Na3NbS2Se2 (Cmm2)

This crystal was modelled from Ag3NbS2Se2 (Cmm2) by replacing Ag by Na.

Structure relaxed by PBEsol in the program VASP. Relaxed separately: the hybrid HSE06 (VASP), the machine-learned potential PET-OMat-S and r2SCAN (VASP).

Computing times, on virtual CPUs of a shared Intel Xeon server
Method | k-points | One run
PBEsol (VASP) | 4×4×4 | 2.5 min on 1 CPU
r2SCAN (VASP) | 4×4×4 | 3.6 min on 2 CPUs
RS-DDH (VASP) | 2×2×2 | 3.7 min on 2 CPUs
HSE06 (VASP) | 3×3×3 | 4.3 min on 16 CPUs
PET-OMat-S | n/a | under 1 s on 1 CPU
One run is the wall time to compute the 8-atom cell from scratch, at fixed geometry with those k-points, plus any analysis of its bands, orbitals and charges, which differs between methods. One run of RS-DDH (VASP) leaves out the run for its permittivity. Semilocal runs correct the energies, forces and stresses of HSE06 (VASP) for a coarse k-mesh, and a single run's time leaves them out.

The formation energy's elemental references include the S8 molecule. The HSE06 k-mesh is coarse, which can put its gap about 0.05 eV off.

The crystal is orthorhombic (Cmm2). Its primitive cell in POSCAR format:
Na3NbS2Se2
1.0
4.8112 -5.0665 0
4.8112 5.0665 0
0 0 6.9869
S Se Nb Na
2 2 1 3
Direct
0.8177 0.1823 0.3098
0.1823 0.8177 0.3098
0.2056 0.2056 0.6964
0.7944 0.7944 0.6964
0 0 0.499
0 0 0.0053
0 0.5 0.4923
0.5 0 0.4923

Property | PBEsol | HSE06 | PET-OMat-S | r2SCAN
Band gap (eV) | 2.53 | 3.50 | n/a | 2.85
Formation energy (eV/atom) | −0.962 | −1.141 | −1.025 | −1.198
Volume per atom (Å³) | 42.58 | 43.49 | 43.64 | 42.84
Bulk modulus (GPa) | 8 | n/a | 8 | n/a
Harmonic-mean electron mass (m_e) | 2.271 | n/a | n/a | 2.334
Shear modulus (GPa) | 3 | n/a | 3 | n/a
Debye temperature from elasticity (K) | 129 | n/a | 128 | n/a
Highest TO phonon at Γ (cm⁻¹) | 440 | n/a | 426 | n/a

In PBEsol the gap is indirect; the valence edge is mainly Se p; the conduction edge is mainly Nb d. The hybrid RS-DDH in the program VASP disagrees on the band gap, giving 5.14 eV. MN12-L in the program VASP has no result, as it failed a test of convergence.

At 0 K, PBEsol finds no imaginary vibration at the zone centre.